Relaxed structures: Ti2Ta5Nb

In Ti2Ta5Nb, every Nb atom was replaced by Mo or Hf. Each began in the structure of Ti2Ta5Nb, and the atoms and the lattice relaxed within its symmetry.

Ti2Ta5Nb (I4/mmm), relaxed in optB88-vdW (VASP):
{"group": "I4/mmm", "cell": {"a": 6.591, "c": 6.555}, "sites": [["Nb", "2b", 0, 0, 0.5], ["Ta", "2a", 0, 0, 0], ["Ta", "8f", 0.25, 0.25, 0.25], ["Ti", "4c", 0, 0.5, 0]]}

Ti2Ta5Nb (I4/mmm), relaxed in TM (VASP):
{"group": "I4/mmm", "cell": {"a": 6.572, "c": 6.521}, "sites": [["Nb", "2b", 0, 0, 0.5], ["Ta", "2a", 0, 0, 0], ["Ta", "8f", 0.25, 0.25, 0.25], ["Ti", "4c", 0, 0.5, 0]]}

Ti2Ta5Nb (I4/mmm), relaxed in HSE06 (our DFT code):
{"group": "I4/mmm", "cell": {"a": 6.577, "c": 6.556}, "sites": [["Nb", "2b", 0, 0, 0.5], ["Ta", "2a", 0, 0, 0], ["Ta", "8f", 0.25, 0.25, 0.25], ["Ti", "4c", 0, 0.5, 0]]}

Ti2Ta5Mo (I4/mmm), relaxed in optB88-vdW (VASP):
{"group": "I4/mmm", "cell": {"a": 6.545, "c": 6.5}, "sites": [["Mo", "2b", 0, 0, 0.5], ["Ta", "2a", 0, 0, 0], ["Ta", "8f", 0.25, 0.25, 0.25], ["Ti", "4c", 0, 0.5, 0]]}

Ti2Ta5Mo (I4/mmm), relaxed in r2SCAN (our DFT code):
{"group": "I4/mmm", "cell": {"a": 6.541, "c": 6.495}, "sites": [["Mo", "2b", 0, 0, 0.5], ["Ta", "2a", 0, 0, 0], ["Ta", "8f", 0.25, 0.25, 0.25], ["Ti", "4c", 0, 0.5, 0]]}

Ti2Ta5Mo (I4/mmm), relaxed in TM (VASP):
{"group": "I4/mmm", "cell": {"a": 6.526, "c": 6.479}, "sites": [["Mo", "2b", 0, 0, 0.5], ["Ta", "2a", 0, 0, 0], ["Ta", "8f", 0.25, 0.25, 0.25], ["Ti", "4c", 0, 0.5, 0]]}

Ti2Ta5Mo (I4/mmm), relaxed in HSE06 (our DFT code):
{"group": "I4/mmm", "cell": {"a": 6.538, "c": 6.482}, "sites": [["Mo", "2b", 0, 0, 0.5], ["Ta", "2a", 0, 0, 0], ["Ta", "8f", 0.25, 0.25, 0.25], ["Ti", "4c", 0, 0.5, 0]]}

Ti2Ta5Hf (I4/mmm), unstable to distortion according to a learned potential, relaxed in r2SCAN (our DFT code):
{"group": "I4/mmm", "cell": {"a": 6.618, "c": 6.642}, "sites": [["Hf", "2b", 0, 0, 0.5], ["Ta", "2a", 0, 0, 0], ["Ta", "8f", 0.25, 0.25, 0.25], ["Ti", "4c", 0, 0.5, 0]]}

Ti2Ta5Hf (I4/mmm), unstable to distortion according to a learned potential, relaxed in TM (VASP):
{"group": "I4/mmm", "cell": {"a": 6.597, "c": 6.618}, "sites": [["Hf", "2b", 0, 0, 0.5], ["Ta", "2a", 0, 0, 0], ["Ta", "8f", 0.25, 0.25, 0.25], ["Ti", "4c", 0, 0.5, 0]]}

Ti2Ta5Hf (I4/mmm), unstable to distortion according to a learned potential, relaxed in HSE06 (our DFT code):
{"group": "I4/mmm", "cell": {"a": 6.561, "c": 6.787}, "sites": [["Hf", "2b", 0, 0, 0.5], ["Ta", "2a", 0, 0, 0], ["Ta", "8f", 0.25, 0.25, 0.25], ["Ti", "4c", 0, 0.5, 0]]}

Ti2Ta5Hf (I4/mmm), unstable to distortion according to a learned potential, relaxed in optB88-vdW (SIESTA):
{"group": "I4/mmm", "cell": {"a": 6.618, "c": 6.641}, "sites": [["Hf", "2b", 0, 0, 0.5], ["Ta", "2a", 0, 0, 0], ["Ta", "8f", 0.25, 0.25, 0.25], ["Ti", "4c", 0, 0.5, 0]]}
